Tetragonal InGa2N2As from first principles

This crystal was built from InGa2P2As (I-4m2; itself made from GaP by substitution) by replacing P by N.

How was it computed?
Structure relaxed by PBE in the program VASP.

Computing times, on virtual CPUs of a shared server
Method | k-points | One run
PBE (VASP) | 10×10×10 | 3.2 min on 1 CPU
One run is the wall time to compute the 6-atom cell from scratch, at fixed geometry with those k-points, plus any analysis of its bands, orbitals and charges, which differs between methods.

The density of states is a broadened average over interpolated bands, and can be 20% or more from the value at the Fermi level itself.

Where are the atoms?
Tetragonal, I-4m2 (No. 119), with a = 3.615 Å, c = 15.418 Å
N 4f (1/2, 0, 0.0815)
Ga 4e (0, 0, 0.1477)
As 2c (0, 1/2, 1/4)
In 2b (0, 0, 1/2)

What does the calculation predict?
Formation energy (eV/atom): PBE gives −0.025
Volume per atom (Å³): PBE gives 16.80
Density of states at E_F (states/eV per atom): PBE gives 0.13

It has no band gap in PBE.